SnGe3SSe2Te (Pmm2)

SnGe3SSe2Te was built from Pb4SSe2Te (Pmmm; itself made from Pb2SSe by substitution) by replacing 25% of the Pb by Sn in an ordered pattern, then rearranging the Sn and Pb atoms into a pattern of space group Pmm2, then replacing Pb by Ge.

We optimised the atoms and lattice with plane-wave PBEsol in VASP, keeping the symmetry. For comparison we relaxed it with the machine-learned potential PET-OMat-S.

Computing times, on virtual CPUs of a shared server
Method | k-points | One run
PBEsol (VASP) | 10×7×5 | 5.1 min on 1 CPU
r2SCAN+SOC (VASP) | 10×7×5 | 11 min on 4 CPUs
PET-OMat-S | n/a | under 1 s on 1 CPU
One run is the wall time to compute the 8-atom cell from scratch, at fixed geometry with those k-points, plus any analysis of its bands, orbitals and charges, which differs between methods.

A machine-learned potential finds that this structure, once disturbed, distorts and gains at least 19 meV per atom. The formation energy's elemental references include the S8 molecule.

Orthorhombic, Pmm2 (No. 25), with a = 3.988 Å, b = 5.737 Å, c = 8.279 Å
S 1b (0, 1/2, 0.502)
Se 1c (1/2, 0, 0.231), 1c (1/2, 0, 0.731)
Te 1b (0, 1/2, 0.976)
Ge 1a (0, 0, 0.021), 1a (0, 0, 0.523), 1d (1/2, 1/2, 0.737)
Sn 1d (1/2, 1/2, 0.280)

Sn has 2 S at 2.71, 2 Se at 2.90 and 2 Te at 3.21 Å.

At 0 K, PET-OMat-S finds it unstable, with imaginary vibration at the zone centre (down to 131i cm⁻¹).

Method | Formation energy (eV/atom) | Volume per atom (Å³)
PBEsol | −0.226 | 23.68
PET-OMat-S | −0.216 | 25.49

It has no band gap in PBEsol.